Magnetic moments of InFeO3 (Cmcm)

The starting structure is Materials Project mp-21094.

Method
VASP relaxed the atoms and the lattice in PBE+U, with PBE PAW potentials (O, Fe_pv, In_d), a 520 eV cutoff, Gaussian smearing of 0.05 eV, U = 5.3 eV on Fe d and 7×4×2 k-points along the computed cell's own vectors. r2SCAN was run once at that geometry, with no U, from the same starting spins. The spins are collinear and spin–orbit coupling is left out, so no moment has an orbital part. An atom's moment is the part within a sphere round it, so the atoms' moments needn't add up to the cell's. In a test, such moments on V to Ni lay typically 0.2 to 0.4 μB from measured ordered moments. In a test, a search of spin orders like the one below ended with antiparallel spins for three in four known antiferromagnets, and with parallel ones for seven in eight ferromagnets.

Computing times, on virtual CPUs of a shared server
Method | k-points | Work | Runs | Total CPU time
PBE+U (VASP) | 7×4×2 | 1 cell of 20 atoms, relaxed | 8 | 1.7 h
r2SCAN (VASP) | 7×4×2 | 1 cell of 20 atoms, fixed geometry | 1 | 47 min
A total includes any relaxation, mostly from another method's geometry, and further runs for band edges, spin states, other properties or references, whose cells and meshes can differ.

The relaxed crystal lies within 0.1 Å of the higher symmetry P63/mmc. In a test of crystals so near a higher symmetry, about one in twenty had stopped over 1 meV per atom short of its minimum. The PBE+U formation energy is against the pure elements, each relaxed by the same method but with no U on Fe. It includes the fitted corrections of Wang et al. (2021) that the Materials Project uses: −0.687 eV for each O and −2.256 eV for each Fe. In a test on known compounds, such values lay typically 0.05 eV per atom from measured enthalpies, and over 0.18 in one case of ten. It doesn't show whether the crystal is stable against other compounds.

Structure
The crystal is orthorhombic (Cmcm). Its 20-atom cell in fractional coordinates:
a, b, c = 3.386, 5.857, 12.35 Å; α, β, γ = 90°, 90°, 90°
O 0 0.0012 0.75
O 0 0.9988 0.25
O 0.5 0.1668 0.414
O 0 0.3332 0.914
O 0.5 0.1668 0.086
O 0 0.3332 0.586
O 0.5 0.5012 0.75
O 0.5 0.4988 0.25
O 0 0.6668 0.414
O 0.5 0.8332 0.914
O 0 0.6668 0.086
O 0.5 0.8332 0.586
Fe 0 0.3305 0.75
Fe 0.5 0.1695 0.25
Fe 0.5 0.8305 0.75
Fe 0 0.6695 0.25
In 0 0 0.5
In 0 0 0
In 0.5 0.5 0.5
In 0.5 0.5 0

Spin moments in μB, in the same order of atoms:
PBE+U: −0.07 −0.07 −0.07 0.07 −0.07 0.07 0.07 0.07 0.07 −0.07 0.07 −0.07 4.24 −4.24 −4.24 4.24 0.00 0.00 0.00 0.00
r2SCAN: −0.09 −0.09 −0.08 0.08 −0.08 0.08 0.09 0.09 0.08 −0.08 0.08 −0.08 4.00 −4.00 −4.00 4.00 0.00 0.00 0.00 0.00

Results
Property | Method and value
Net spin moment of the 20-atom cell | PBE+U gives 0.00 μB, r2SCAN gives 0.00 μB
Formation energy | PBE+U gives −1.842 eV/atom
Volume | PBE+U gives 12.25 Å³ per atom

In PBE+U the state given has antiparallel spins that cancel, and a gap at the computed k-points. Its spins started with sizes of 5 μB on Fe. The cell was doubled to hold this order. The crystal was first relaxed from a start with parallel spins, and two other patterns of signs were then tried at that geometry. The lower lay 151 meV per atom of Fe below the first state, so it was relaxed in its turn and is the one given. The first had parallel spins, with a net moment of 20.00 μB for this cell. An order that wasn't tried may lie lower. The relaxation kept the symmetry of the atoms and their starting spins. Any distortions of under 0.02 Å were then averaged out. The crystal started in the space group P63/mmc and ended in Cmcm. That change may belong to this one state at 0 K, and need not be seen in a sample.